Crystal record: SiPbN2F2 (Cmmm)

SiPbN2F2 was modelled from SnGeN2F2 (Cmmm; itself made from GeO2 by substitution) by replacing Sn by Si, then replacing Ge by Pb.

How was it computed?
Structure relaxed by PBE+D3(BJ) in the program VASP. Also run on that structure: r2SCAN+D3(BJ) (GPAW).

Computing times, on virtual CPUs of a shared server
Method | k-points | One run
PBE+D3(BJ) (VASP) | 8×8×14 | not given
r2SCAN+D3(BJ) (GPAW) | 8×8×14 | 4.5 min on 8 CPUs
One run is the wall time to compute the 6-atom cell from scratch, at fixed geometry with those k-points, plus any analysis of its bands, orbitals and charges, which differs between methods.

A machine-learned potential finds that this structure, once disturbed, distorts and gains at least 110 meV per atom. The density of states is a broadened average over interpolated bands, and can be 20% or more from the value at the Fermi level itself.

Where are the atoms?
The crystal is orthorhombic (Cmmm). Its primitive cell in fractional coordinates:
a, b, c = 4.966, 4.966, 3.008 Å; α, β, γ = 90°, 90°, 99.95°
N 0.8309 0.8309 0.5
N 0.1691 0.1691 0.5
F 0.248 0.752 0
F 0.752 0.248 0
Pb 0.5 0.5 0.5
Si 0 0 0

What does the calculation predict?
Property | Method and value
Formation energy (eV/atom) | PBE+D3(BJ) gives −0.814
Volume per atom (Å³) | PBE+D3(BJ) gives 12.18
Density of states at E_F (states/eV per atom) | PBE+D3(BJ) gives 0.40, r2SCAN+D3(BJ) gives 0.30

It has no band gap in PBE+D3(BJ). In GPAW, PBE+D3(BJ) gives a volume per atom of 11.86 Å³ and a density of states at E_F of 0.20 states/eV per atom. Local-orbital LDA in the program CP2K disagrees on the formation energy, giving −1.041 eV/atom.